Computed properties of CaPbCl2I2 (P-1)

CaPbCl2I2 was modelled from PbClI (C2/m) by replacing 50% of the Pb by Sn in an ordered pattern, then replacing Sn by Ca.

Our DFT code relaxed the cell in rVV10, with our DFT code's soft PAW datasets, plane waves to 420 eV, Gaussian smearing of 0.02 eV. That geometry also served for the hybrid HSE06 (our DFT code). A copy was also relaxed with r2SCAN+rVV10 (our DFT code).

Computing times, on virtual CPUs of a shared AMD EPYC server
Method | k-points | One run
rVV10 (our DFT code) | 4×3×3 | 92 s on 1 CPU
r2SCAN+rVV10 (our DFT code) | 4×3×3 | 41 s on 2 CPUs
HSE06 (our DFT code) | 2×2×2 | 89 s on 1 CPU
DD-PBE0 (VASP) | 2×2×2 | not given
One run is the wall time to compute the 12-atom cell from scratch, at fixed geometry with those k-points, plus any analysis of its bands, orbitals and charges, which differs between methods. One run of DD-PBE0 (VASP) leaves out the run for its permittivity.

The cell's proportions changed by 24% as it relaxed. Spin-orbit coupling is left out of the properties listed below, though the crystal holds I and Pb. The formation energy's elemental references include the I2 molecule. The geometry comes from the rVV10 functional, which tends to make lattice constants too large, by up to about 3%.

Triclinic, P-1 (No. 2), with a = 6.991 Å, b = 8.730 Å, c = 8.813 Å, α = 61.2°, β = 67.2°, γ = 86.3°
Cl 2i (0.274, 0.372, 0.768), 2i (0.277, 0.898, 0.230)
I 2i (0.216, 0.386, 0.270), 2i (0.792, 0.115, 0.208)
Pb 2i (0.517, 0.255, 0.494)
Ca 2i (0.515, 0.763, 0.005)

Property | Method and value
Band gap (eV) | rVV10 gives 2.94, HSE06 gives 3.94, r2SCAN+rVV10 gives 3.49
Formation energy (eV/atom) | rVV10 gives −1.731, r2SCAN+rVV10 gives −1.818
Volume per atom (Å³) | rVV10 gives 35.81, r2SCAN+rVV10 gives 35.61
Bulk modulus (GPa) | rVV10 gives 16, r2SCAN+rVV10 gives 14

In rVV10 the gap is indirect; the valence edge is mainly I p; the conduction edge is mainly Pb p.

At 0 K, rVV10 finds no imaginary vibration at the zone centre.